Relaxed structures: Cs2CoSiO4

In Cs2CoSiO4, the spins of the Co atoms were started parallel, alternating in sign from one plane of Co to the next, or absent. Indices refer to the conventional cell of the ordered crystal (Cmc21). The atoms, the lattice and the sizes of the moments relaxed in each state.

Cs2CoSiO4 (Cmc21), spins ferromagnetic, relaxed in PBEsol (VASP):
{"group": "Cmc2_1", "cell": {"a": 5.78, "b": 12.339, "c": 8.074}, "sites": [["Co", "4a", 0, 0.295, 0.3068], ["Cs", "4a", 0, 0.095, 0.5802], ["Cs", "4a", 0, 0.4284, 0.7276], ["O", "4a", 0, 0.1447, 0.2105], ["O", "4a", 0, 0.3288, 0.0621], ["O", "8b", 0.231, 0.1565, 0.9192], ["Si", "4a", 0, 0.1971, 0.0209]]}

Cs2CoSiO4 (Cmc21), spins alternating (001) planes, relaxed in PBEsol (VASP):
{"group": "Cmc2_1", "cell": {"a": 5.78, "b": 12.337, "c": 8.073}, "sites": [["Co", "4a", 0, 0.295, 0.8071], ["Cs", "4a", 0, 0.0951, 0.0801], ["Cs", "4a", 0, 0.4284, 0.2275], ["O", "4a", 0, 0.1449, 0.7105], ["O", "4a", 0, 0.3288, 0.5622], ["O", "8b", 0.2309, 0.1565, 0.4191], ["Si", "4a", 0, 0.1972, 0.5209]]}

Cs2CoSiO4 (Cmc21), no spin, relaxed in PBEsol (VASP) (doubtful):
{"group": "Cmc2_1", "cell": {"a": 5.614, "b": 12.478, "c": 8.071}, "sites": [["Co", "4a", 0, 0.2926, 0.298], ["Cs", "4a", 0, 0.1009, 0.5796], ["Cs", "4a", 0, 0.4326, 0.7347], ["O", "4a", 0, 0.1478, 0.2133], ["O", "4a", 0, 0.3195, 0.0591], ["O", "8b", 0.241, 0.1472, 0.9221], ["Si", "4a", 0, 0.1892, 0.0174]]}
